Orthorhombic In2TeMoO8 from first principles

The starting structure is a calculated one from the Alexandria database (agm004900893).

We optimised the atoms and lattice with plane-wave r2SCAN in our DFT code, keeping the symmetry. We then ran the hybrid HSE06 (our DFT code) on the result. For comparison we relaxed it with PBEsol (our DFT code).

Computing times, on virtual CPUs of a shared Intel Xeon server
Method | k-points | One run
r2SCAN (our DFT code) | 5×5×4 | 43 s on 1 CPU
r2SCAN (VASP) | 5×5×4 | not given
PBEsol (our DFT code) | 5×5×4 | 42 s on 1 CPU
r2SCAN+SOC (our DFT code) | 5×5×4 | 71 s on 2 CPUs
HISS (our DFT code) | 3×3×3 | 76 s on 1 CPU
HSE06 (our DFT code) | 3×3×3 | 94 s on 1 CPU
One run is the wall time to compute the 12-atom cell from scratch, at fixed geometry with those k-points, plus any analysis of its bands, orbitals and charges, which differs between methods. Semilocal runs correct the energies, forces and stresses of HISS (our DFT code) and HSE06 (our DFT code) for a coarse k-mesh, and a single run's time leaves them out.

Spin-orbit coupling is left out of the properties listed below, though the crystal holds Te. The HSE06 k-mesh is coarse, which can put its gap about 0.1 eV off.

The crystal is orthorhombic (Cmmm). Its primitive cell in extended XYZ format, in Å:
12
Lattice="3.3406 -3.4344 0 3.3406 3.4344 0 0 0 6.4309" pbc="T T T"
O 1.439 0 0
O 5.243 0 0
O 1.366 0 3.215
O 5.315 0 3.215
O 3.341 -1.245 1.595
O 3.341 1.245 4.836
O 3.341 1.245 1.595
O 3.341 -1.245 4.836
Mo 3.341 0 0
In 0 0 1.59
In 0 0 4.841
Te 3.341 0 3.215

In has 6 O at 2.12 to 2.19 Å; Te has 6 O at 1.97 to 2.04 Å; Mo has 6 O at 1.90 to 2.02 Å.

Band gap (eV): r2SCAN gives 0.12, HSE06 gives 0.72, PBEsol gives 0.00
Formation energy (eV/atom): r2SCAN gives −1.669, PBEsol gives −1.565
Volume per atom (Å³): r2SCAN gives 12.30, PBEsol gives 12.54
Bulk modulus (GPa): PBEsol gives 156
Harmonic-mean electron mass (m_e): HSE06 gives 0.629
Harmonic-mean hole mass (m_e): HSE06 gives 0.25

With 7×7×5 k-points in place of 5×5×4, r2SCAN gives a band gap of 0.18 eV. The hybrid HISS in our DFT code disagrees on the band gap, giving 1.34 eV.

At 0 K, PBEsol finds it unstable, with imaginary vibration at the zone centre (down to 370i cm⁻¹).